Relaxed structures from a DFT study of interstitial As in ZnSe (F-43m)

They can include metastable forms and reference structures, such as a clean host or a free molecule. Learned potentials proposed many of the starting structures, and made any amorphous part.

A periodic cell (AsSe27Zn27, charge +1), relaxed in DD-RSH-CAM:
55
Lattice="-8.4998 0 8.4998 0 8.4998 8.4998 -8.4998 8.4998 0" pbc="T T T"
Zn -2.906 2.912 0.04
As -7.555 7.661 0.562
Zn -0.037 2.789 2.8
Zn -5.69 2.924 2.832
Zn -8.492 5.73 2.795
Zn -3.055 0.122 3.007
Se -4.226 4.289 4.25
Se -7.085 7.121 4.23
Se -9.924 9.927 4.259
Zn -5.535 0.225 5.585
Zn -8.466 2.897 5.627
Zn -11.314 5.686 5.637
Zn -5.682 5.695 5.634
Zn -2.924 8.498 5.584
Zn -5.694 11.33 5.644
Zn -2.739 2.958 5.662
Zn -8.498 8.512 5.667
Se -7.083 4.276 7.063
Se -9.905 7.08 7.06
Se -4.28 7.105 7.076
Se -7.094 9.932 7.072
Se -12.612 9.985 7.064
Se -9.865 12.86 7.131
Zn -5.628 2.847 8.369
Zn -13.952 5.582 8.545
Zn -3.005 5.575 8.493
Zn -8.499 5.688 8.488
Zn -1.179 8.425 8.464
Zn -11.263 8.514 8.495
Zn -5.696 8.528 8.499
Zn -8.483 11.355 8.493
Se -9.89 4.24 9.901
Se -12.618 7.075 9.934
Se -7.098 7.098 9.908
Se -15.448 9.894 9.866
Se -9.89 9.95 9.914
Se -4.307 9.968 9.922
Se -12.848 12.672 9.936
Se -7.076 12.802 9.874
Se -10.401 15.42 10.223
Zn -5.718 5.666 11.312
Zn -8.49 8.531 11.322
Zn -11.31 11.361 11.319
Zn -11.236 5.67 11.377
Zn -14.063 8.461 11.352
Se -12.761 9.958 12.71
Se -7.085 9.972 12.726
Se -15.619 12.715 12.716
Se -9.897 12.777 12.719
Se -9.864 7.125 12.794
Se -12.853 15.547 12.802
Zn -16.934 14.212 14.172
Se -10.124 10.091 15.426
Se -15.173 15.521 15.414
Se -12.719 12.717 15.508

A periodic cell (AsSe27Zn27, net moment 1 μB), relaxed in DD-RSH-CAM:
55
Lattice="-8.4998 0 8.4998 0 8.4998 8.4998 -8.4998 8.4998 0" pbc="T T T"
Zn -0.196 0.293 0.228
Zn -5.621 2.833 2.817
Zn -0.013 2.785 2.773
Zn -2.885 0.032 2.864
Se -4.216 4.252 4.223
Se -7.069 7.059 4.215
Se -9.905 9.899 4.226
Zn -8.46 14.001 5.542
Zn -5.531 0.308 5.602
Zn -8.478 2.872 5.642
Zn -2.783 2.856 5.621
Zn -5.635 5.676 5.632
Zn -8.484 8.484 5.63
Se -9.9 7.054 7.038
Se -7.057 4.264 7.054
Se -4.214 7.056 7.069
Se -7.056 9.87 7.052
Se -12.64 10.004 7.119
Se -9.89 12.691 7.054
Se -7.901 15.208 7.943
Zn -5.629 2.895 8.476
Zn -8.485 5.671 8.475
Zn -11.295 8.466 8.469
Zn -5.639 8.48 8.477
Zn -8.47 11.292 8.471
Zn -5.601 14.051 8.518
Zn -11.279 14.153 8.473
Se -9.899 4.237 9.884
Se -12.728 7.051 9.872
Se -7.047 7.052 9.892
Se -9.874 9.86 9.893
Se -4.24 9.912 9.889
Se -15.489 9.956 9.922
Se -12.684 12.728 9.901
Se -7.065 12.666 9.931
Se -10.024 15.575 10.025
Zn -11.3 5.669 11.306
Zn -14.138 8.455 11.308
Zn -8.457 8.459 11.313
Zn -11.296 11.281 11.301
Zn -14.135 14.121 11.295
Zn -8.487 14.147 11.295
Se -15.536 12.596 12.623
Se -9.856 7.035 12.741
Se -12.697 9.849 12.717
Se -7.092 9.965 12.692
Se -9.905 12.722 12.71
Se -12.718 15.544 12.688
Zn -11.291 8.446 14.148
Zn -14.133 11.27 14.117
Zn -11.319 14.143 14.118
As -14.795 15.171 14.735
Se -9.928 9.951 15.527
Se -12.698 12.665 15.534
Zn -11.318 11.325 16.987

A periodic cell (AsSe27Zn27, charge -1), relaxed in DD-RSH-CAM:
55
Lattice="-8.4998 0 8.4998 0 8.4998 8.4998 -8.4998 8.4998 0" pbc="T T T"
Zn -0.261 0.328 0.255
Zn -8.493 11.269 2.777
Zn -3 0.028 3.002
Se -4.21 4.236 4.214
Se -7.06 7.05 4.185
Se -9.9 9.89 4.233
Zn -8.48 2.91 5.605
Zn -5.614 5.682 5.616
Zn -8.477 8.46 5.622
Zn -11.281 11.337 5.63
Zn -5.688 0.276 5.69
Se -7.043 4.273 7.044
Se -9.905 7.04 7.036
Se -7.039 9.848 7.041
Se -9.863 12.687 7
Se -4.182 7.051 7.064
Se -12.669 9.988 7.101
Se -8.124 15.228 8.119
Zn -8.443 11.316 8.444
Zn -5.608 2.909 8.481
Zn -8.477 5.667 8.477
Zn -11.306 8.47 8.46
Zn -5.622 8.46 8.478
Zn -2.776 11.271 8.496
Zn -11.177 14.184 8.462
Se -9.884 4.222 9.888
Se -12.709 7.03 9.857
Se -7.034 7.039 9.906
Se -9.86 9.877 9.864
Se -4.231 9.89 9.902
Se -15.487 9.959 9.895
Se -6.99 12.684 9.861
Se -12.66 12.761 9.88
Se -10.146 15.62 10.152
Zn -8.452 14.181 11.173
Zn -11.299 5.662 11.301
Zn -14.135 8.443 11.263
Zn -8.458 8.47 11.307
Zn -11.286 11.295 11.285
Zn -5.625 11.337 11.283
Zn -14.123 14.101 11.331
Se -15.528 12.569 12.631
Se -9.854 7.03 12.712
Se -12.68 9.829 12.682
Se -7.097 9.989 12.67
Se -9.876 12.762 12.656
Se -12.814 15.534 12.816
Zn -16.881 14.098 14.049
Zn -11.262 8.444 14.135
Zn -14.103 11.248 14.104
Zn -11.327 14.102 14.118
As -14.925 15.2 14.929
Se -9.896 9.965 15.485
Se -12.622 12.567 15.523
Zn -14.04 14.094 16.878

A periodic cell (AsSe27Zn27, charge -3), relaxed in DD-RSH-CAM:
55
Lattice="-8.4998 0 8.4998 0 8.4998 8.4998 -8.4998 8.4998 0" pbc="T T T"
Zn -2.846 2.849 0.047
Zn -5.726 5.722 0.09
Zn -2.817 0.063 2.821
Zn -0.049 2.845 2.845
Zn -8.404 5.72 2.778
Zn -5.713 8.412 2.789
Se -4.251 4.265 4.25
Se -7.104 7.098 4.276
Se -9.912 9.912 4.267
Zn -8.459 2.856 5.649
Zn -5.683 0.067 5.684
Zn -2.832 2.842 5.671
Zn -5.677 5.691 5.683
Zn -0.084 5.708 5.714
Zn -2.809 8.43 5.693
Zn -8.528 8.488 5.701
Se -9.957 7.02 7.044
Se -7.096 4.261 7.096
Se -4.265 7.099 7.109
Se -12.736 9.912 7.091
Se -7.081 9.892 7.089
Se -9.905 12.726 7.099
Zn -2.784 5.71 8.422
Zn -8.51 0.071 8.49
Zn -5.661 2.843 8.453
Zn -8.493 5.712 8.508
Zn -11.3 8.489 8.474
Zn -5.701 8.48 8.536
Zn -8.501 11.303 8.501
Se -12.684 12.761 9.594
Se -9.904 4.26 9.906
Se -12.728 7.099 9.893
Se -15.579 9.942 9.924
Se -9.913 9.894 9.922
Se -4.261 9.908 9.913
Se -7.096 12.724 9.903
Se -9.897 15.62 9.899
Se -7.022 7.006 9.982
Zn -11.321 5.691 11.319
Zn -8.467 8.481 11.302
Zn -5.67 11.339 11.328
Zn -11.364 11.344 11.361
Zn -14.049 14.046 11.453
Se -9.896 7.098 12.734
Se -12.766 9.495 12.734
Se -7.089 9.913 12.738
Se -9.583 12.785 12.671
As -12.728 12.603 12.776
Se -15.904 12.76 12.822
Se -12.744 15.872 12.759
Zn -14.135 11.34 14.144
Zn -11.427 14.068 14.081
Se -9.935 9.953 15.563
Se -15.606 15.62 15.599
Se -12.826 12.778 15.927

A periodic cell (AsSe27Zn27, charge -2, net moment 1 μB), relaxed in DD-RSH-CAM:
55
Lattice="-8.4998 0 8.4998 0 8.4998 8.4998 -8.4998 8.4998 0" pbc="T T T"
Zn -5.737 5.693 0.05
Zn -2.785 0.122 2.781
Zn -0.024 2.843 2.841
Zn -8.425 5.695 2.759
Zn -5.708 8.394 2.791
Se -4.252 4.238 4.25
Se -7.104 7.063 4.267
Se -9.887 9.924 4.268
Zn -8.485 2.852 5.648
Zn -5.717 0.123 5.72
Zn -5.674 5.662 5.675
Zn -0.063 5.673 5.719
Zn -2.815 8.406 5.691
Zn -8.513 8.484 5.684
Zn -11.333 11.324 5.671
Se -7.086 4.238 7.095
Se -9.926 7.04 7.075
Se -4.261 7.056 7.111
Se -12.735 9.929 7.123
Se -7.078 9.875 7.087
Se -9.915 12.713 7.101
Zn -8.514 0.058 8.487
Zn -5.654 2.847 8.498
Zn -8.488 5.67 8.514
Zn -11.316 8.485 8.49
Zn -5.688 8.469 8.524
Zn -8.502 11.29 8.501
Zn -2.859 11.353 8.498
Zn -11.288 14.171 8.463
Se -12.671 12.731 9.727
Se -9.918 4.238 9.904
Se -12.739 7.058 9.888
Se -15.577 9.922 9.928
Se -9.914 9.877 9.926
Se -4.265 9.926 9.879
Se -7.088 12.712 9.899
Se -9.903 15.614 9.898
Se -7.039 7.015 9.966
Zn -11.33 5.662 11.324
Zn -8.479 8.47 11.316
Zn -5.672 11.322 11.327
Zn -11.366 11.281 11.4
Zn -14.063 14.202 11.472
Se -9.654 12.75 12.642
Se -9.899 7.06 12.737
Se -12.766 9.576 12.736
Se -7.115 9.923 12.734
Se -15.816 12.727 12.833
As -12.704 12.79 12.801
Se -12.743 16.01 12.758
Zn -14.129 11.279 14.111
Zn -11.388 14.252 14.078
Se -9.943 9.936 15.554
Se -15.61 15.615 15.591
Se -12.856 12.75 15.808

A periodic cell (AsSe27Zn27, charge +1), relaxed in HSE06:
55
Lattice="-8.4998 0 8.4998 0 8.4998 8.4998 -8.4998 8.4998 0" pbc="T T T"
Zn -2.76 2.757 0.04
Zn -5.574 3.027 2.699
Zn -8.482 5.709 2.845
Zn -8.504 11.245 2.812
Zn -11.339 8.516 2.865
Se -4.204 4.303 4.246
Se -7.062 7.093 4.26
Se -9.925 9.886 4.281
Zn -5.747 1.157 5.631
Zn -2.767 2.917 5.638
Zn -8.575 13.982 5.623
Zn -8.618 3.03 5.739
Zn -5.644 5.701 5.671
Zn -8.482 8.496 5.683
Zn -2.813 8.484 5.674
Zn -5.654 11.268 5.672
Zn -11.285 5.6 5.815
Se -7.069 4.307 7.115
Se -9.892 7.086 7.12
Se -4.229 7.09 7.098
Se -7.073 9.89 7.11
Se -9.926 12.72 7.15
Se -12.618 10.123 7.209
Zn -13.992 5.579 8.549
Zn -2.828 5.697 8.513
Zn -16.968 8.492 8.504
Zn -11.298 8.489 8.524
Zn -5.654 8.493 8.509
Zn -8.476 11.315 8.522
Zn -5.685 2.927 8.569
Zn -8.482 5.7 8.558
Se -9.88 4.219 9.93
Se -12.698 7.079 9.927
Se -15.539 9.877 9.899
Se -9.894 9.902 9.935
Se -12.692 12.733 9.925
Se -7.096 12.829 9.859
Se -9.91 15.607 9.932
Se -7.035 7.081 9.96
Se -4.248 9.899 9.951
Zn -11.257 5.689 11.329
Zn -14.135 8.491 11.344
Zn -14.196 14.024 11.286
Zn -8.459 8.503 11.369
Zn -11.309 11.313 11.351
Se -7.322 10.412 12.493
Se -15.584 12.621 12.741
Se -9.97 12.833 12.731
Se -12.664 15.337 12.728
Se -9.868 7.07 12.785
Se -12.712 9.886 12.755
As -6.38 7.508 13.509
Se -9.856 9.887 15.568
Se -12.7 12.63 15.614
Se -15.643 15.276 15.696

A periodic cell (AsSe27Zn27, charge +1), relaxed in DD-RSH-CAM:
55
Lattice="-8.4998 0 8.4998 0 8.4998 8.4998 -8.4998 8.4998 0" pbc="T T T"
Zn -2.756 2.734 0.055
Zn -5.587 3.038 2.686
Zn -8.48 5.716 2.838
Zn -8.503 11.226 2.812
Zn -11.345 8.507 2.88
Se -4.206 4.292 4.249
Se -7.059 7.091 4.262
Se -9.926 9.88 4.291
Zn -5.786 1.209 5.596
Zn -8.559 13.983 5.623
Zn -2.766 2.912 5.653
Zn -8.646 3.051 5.74
Zn -5.644 5.694 5.673
Zn -8.479 8.49 5.688
Zn -2.813 8.479 5.674
Zn -5.651 11.26 5.674
Zn -11.288 5.599 5.841
Se -7.067 4.297 7.116
Se -9.884 7.083 7.133
Se -4.231 7.089 7.097
Se -7.071 9.889 7.113
Se -12.636 10.1 7.195
Se -9.922 12.729 7.153
Zn -13.975 5.587 8.534
Zn -2.822 5.705 8.517
Zn -16.955 8.489 8.494
Zn -11.301 8.492 8.52
Zn -5.655 8.489 8.511
Zn -8.476 11.316 8.522
Zn -5.673 2.921 8.575
Zn -8.473 5.692 8.568
Se -7.097 12.852 9.837
Se -9.876 4.208 9.934
Se -12.688 7.076 9.93
Se -15.53 9.87 9.897
Se -9.898 9.905 9.931
Se -12.687 12.741 9.926
Se -9.906 15.622 9.931
Se -7.03 7.079 9.968
Se -4.256 9.892 9.965
Zn -11.253 5.678 11.333
Zn -14.13 8.482 11.345
Zn -14.196 14.019 11.301
Zn -8.466 8.499 11.368
Zn -11.309 11.315 11.353
Se -7.372 10.452 12.463
Se -15.584 12.607 12.741
Se -9.988 12.861 12.723
Se -12.667 15.339 12.749
Se -9.866 7.064 12.789
Se -12.709 9.882 12.755
As -6.374 7.52 13.482
Se -9.851 9.882 15.566
Se -12.692 12.608 15.625
Se -15.611 15.299 15.667

A periodic cell (AsSe27Zn27, charge +2, atomic moments summing to 0.7 μB), relaxed in r2SCAN:
55
Lattice="-8.4998 0 8.4998 0 8.4998 8.4998 -8.4998 8.4998 0" pbc="T T T"
Zn -2.908 2.919 0.16
Zn -2.893 0.092 2.878
Zn -5.695 2.826 2.885
Zn -0.193 2.947 2.923
Zn -8.474 5.604 2.899
Zn -2.906 5.72 2.861
Zn -5.644 8.441 2.861
Se -7.118 7.1 4.25
Se -4.283 4.257 4.26
Se -9.959 9.92 4.295
Zn -0.104 5.481 5.545
Zn -5.628 0.038 5.622
Zn -8.49 2.986 5.59
Zn -5.658 5.732 5.647
Zn -2.862 8.416 5.634
Zn -2.906 2.832 5.677
Zn -11.345 5.7 5.695
Zn -8.523 8.515 5.688
Zn -5.687 11.292 5.692
Se -7.089 4.34 7.082
Se -9.939 7.097 7.092
Se -4.253 7.092 7.115
Se -12.794 9.914 7.131
Se -7.106 9.901 7.097
Se -9.962 12.697 7.098
As -7.713 1.102 7.779
Zn -8.475 15.872 8.436
Zn -5.573 3.025 8.481
Zn -2.897 5.613 8.483
Zn -8.513 5.736 8.51
Zn -11.339 8.514 8.504
Zn -5.699 8.512 8.508
Zn -8.522 11.307 8.507
Zn -5.568 13.986 8.573
Se -9.962 4.338 9.943
Se -12.793 7.076 9.886
Se -7.09 7.093 9.936
Se -9.931 9.895 9.928
Se -4.301 9.917 9.941
Se -7.109 12.697 9.945
Se -15.587 10.112 10.049
Se -12.733 12.775 9.995
Se -10.032 15.444 10.039
Zn -8.51 8.506 11.331
Zn -11.321 11.303 11.333
Zn -5.696 5.707 11.351
Se -15.564 12.673 12.712
Se -9.978 12.768 12.747
Se -12.745 15.586 12.75
Se -9.91 7.061 12.76
Se -12.745 9.896 12.759
Se -7.136 9.905 12.787
Se -15.395 15.175 15.366
Se -10.003 10.059 15.614
Se -12.709 12.674 15.563

A periodic cell (AsSe27Zn27, atomic moments summing to 0.6 μB), relaxed in r2SCAN:
55
Lattice="-8.4998 0 8.4998 0 8.4998 8.4998 -8.4998 8.4998 0" pbc="T T T"
Zn -2.817 2.818 0.031
Zn -0.102 2.848 2.791
Zn -2.856 0.043 2.871
Zn -5.66 2.881 2.869
Zn -8.465 5.694 2.875
Se -4.236 4.302 4.27
Se -7.066 7.13 4.258
Se -9.924 9.95 4.262
Zn -0.217 5.457 5.494
Zn -8.455 2.845 5.726
Zn -2.766 2.936 5.666
Zn -11.286 5.683 5.676
Zn -5.669 5.712 5.677
Zn -8.49 8.55 5.67
Zn -2.845 8.524 5.697
Zn -14 8.63 5.699
Se -7.053 4.271 7.12
Se -9.883 7.104 7.093
Se -4.267 7.113 7.112
Se -7.073 9.948 7.092
Se -12.588 10.048 7.108
Se -9.931 12.778 7.17
As -15.172 8.003 7.885
Zn -14.045 5.625 8.526
Zn -8.475 5.706 8.523
Zn -2.896 5.7 8.534
Zn -11.264 8.55 8.518
Zn -5.675 8.545 8.53
Zn -14.133 11.354 8.527
Zn -8.457 11.368 8.528
Zn -0.279 8.544 8.68
Se -9.944 4.294 9.906
Se -12.685 7.118 9.943
Se -4.257 9.942 9.95
Se -7.048 12.798 9.931
Se -7.063 7.095 9.955
Se -9.855 9.939 9.964
Se -15.594 10.022 9.992
Se -12.732 12.751 9.968
Se -10.003 15.541 10.027
Zn -14.164 8.563 11.324
Zn -11.327 5.709 11.353
Zn -8.449 8.529 11.382
Zn -11.287 11.358 11.367
Zn -14.163 14.176 11.376
Se -15.602 12.633 12.638
Se -9.93 7.121 12.756
Se -12.721 9.922 12.756
Se -7.034 9.93 12.806
Se -9.859 12.74 12.788
Se -12.69 15.605 12.755
Zn -14.149 11.358 14.153
Se -15.167 14.737 14.824
Se -9.941 9.935 15.598
Se -12.65 12.684 15.587
